Orthorhombic SrInSn4 from first principles

The starting structure is a calculated one from the Alexandria database (agm005761339).

Method
Structure relaxed by PBEsol in our DFT code. Relaxed separately: the machine-learned potential PET-OMAD-S.

Computing times, on virtual CPUs of a shared AMD EPYC server
Method | k-points | One run
PBEsol (our DFT code) | 9×9×9 | 70 s on 1 CPU
r2SCAN (GPAW) | 9×9×9 | not given
r2SCAN-L (VASP) | 9×9×9 | not given
MS-PBEl (VASP) | 9×9×9 | not given
HSE06 (our DFT code) | 9×9×9 | 88 s on 16 CPUs
PET-OMAD-S | n/a | under 1 s on 1 CPU
One run is the wall time to compute the 6-atom cell from scratch, at fixed geometry with those k-points, plus any analysis of its bands, orbitals and charges, which differs between methods.

The density of states is a broadened average over interpolated bands, and can be 20% or more from the value at the Fermi level itself.

Structure
The crystal is orthorhombic (Immm). Its primitive cell in POSCAR format:
SrInSn4
1.0
-2.2992 3.5102 5.248
2.2992 -3.5102 5.248
2.2992 3.5102 -5.248
Sr In Sn
1 1 4
Direct
0 0 0
0.5 0 0.5
0.5481 0.3365 0.2116
0.4519 0.6635 0.7884
0.125 0.3365 0.7884
0.875 0.6635 0.2116

Properties
Property | PBEsol | PET-OMAD-S
Formation energy (eV/atom) | −0.324 | −0.322
Volume per atom (Å³) | 28.24 | 28.14
Bulk modulus (GPa) | 42 | 39
Density of states at E_F (states/eV per atom) | 0.41 | n/a
Shear modulus (GPa) | 20 | 18
Debye temperature from elasticity (K) | 191 | 178
Highest phonon at Γ (cm⁻¹) | 133 | 135

It has no band gap in PBEsol. It has none in HSE06 either.

Stability
At 0 K, PBEsol finds no imaginary vibration at the zone centre.